Relaxed structures: VB

Biaxial strain was applied to VB in the (001) plane. Positive strain is tensile. The atoms and the rest of the lattice relaxed, so that the only stress is the imposed one.

VB (Cmcm), -0.75% biaxial strain in the (001) plane, relaxed in PBE (Quantum ESPRESSO):
{"group": "Cmcm", "cell": {"a": 3.023, "b": 7.976, "c": 2.975}, "sites": [["B", "4c", 0, 0.4376, 0.75], ["V", "4c", 0, 0.1476, 0.75]]}

VB (Cmcm), +0.75% biaxial strain in the (001) plane, relaxed in PBE (Quantum ESPRESSO):
{"group": "Cmcm", "cell": {"a": 3.069, "b": 8.096, "c": 2.958}, "sites": [["B", "4c", 0, 0.438, 0.75], ["V", "4c", 0, 0.1473, 0.75]]}

VB (Cmcm), +1.5% biaxial strain in the (001) plane, relaxed in PBE (Quantum ESPRESSO):
{"group": "Cmcm", "cell": {"a": 3.091, "b": 8.156, "c": 2.951}, "sites": [["B", "4c", 0, 0.4382, 0.75], ["V", "4c", 0, 0.1471, 0.75]]}

VB (Cmcm), +1.5% biaxial strain in the (001) plane, other dimensions held, relaxed in PBE (Quantum ESPRESSO):
{"group": "Cmcm", "cell": {"a": 3.091, "b": 8.156, "c": 2.966}, "sites": [["B", "4c", 0, 0.4382, 0.75], ["V", "4c", 0, 0.147, 0.75]]}
